Computed properties of Sn5SSe4 (Immm)

This crystal was modelled from Ge5SSe4 (Immm; itself made from GeSe by substitution) by replacing Ge by Sn.

The geometry is from r2SCAN (VASP, 500 eV cutoff) under symmetry constraints. Values from PBEsol (VASP) and the machine-learned potential PET-MAD-S 1.6 follow a separate relaxation.

Computing times, on virtual CPUs of a shared Intel Xeon server
Method | k-points | One run
r2SCAN (VASP) | 8×8×8 | 3.9 min on 8 CPUs
PBEsol (VASP) | 8×8×8 | 3.1 min on 4 CPUs
PET-MAD-S 1.6 | n/a | under 1 s on 1 CPU
One run is the wall time to compute the 10-atom cell from scratch, at fixed geometry with those k-points, plus any analysis of its bands, orbitals and charges, which differs between methods.

The formation energy's elemental references include the S8 molecule.

Method | Formation energy (eV/atom) | Volume per atom (Å³)
r2SCAN | −0.402 | 26.72
PBEsol | −0.444 | 25.81
PET-MAD-S 1.6 | −0.416 | 26.89

It has no band gap in r2SCAN.

At 0 K, PET-MAD-S 1.6 finds it unstable, with imaginary vibration at the zone centre (down to 106i cm⁻¹).

data_Sn5SSe4
_symmetry_space_group_name_H-M 'Immm'
_symmetry_Int_Tables_number 71
_cell_length_a 4.226
_cell_length_b 5.983
_cell_length_c 21.132
_cell_angle_alpha 90
_cell_angle_beta 90
_cell_angle_gamma 90
loop_
_atom_site_label
_atom_site_fract_x
_atom_site_fract_y
_atom_site_fract_z
S1 0.5 0 0
Sn1 0 0 0.2989
Sn2 0 0 0.0957
Sn3 0 0 0.5
Se1 0 0.5 0.0999
Se2 0.5 0 0.198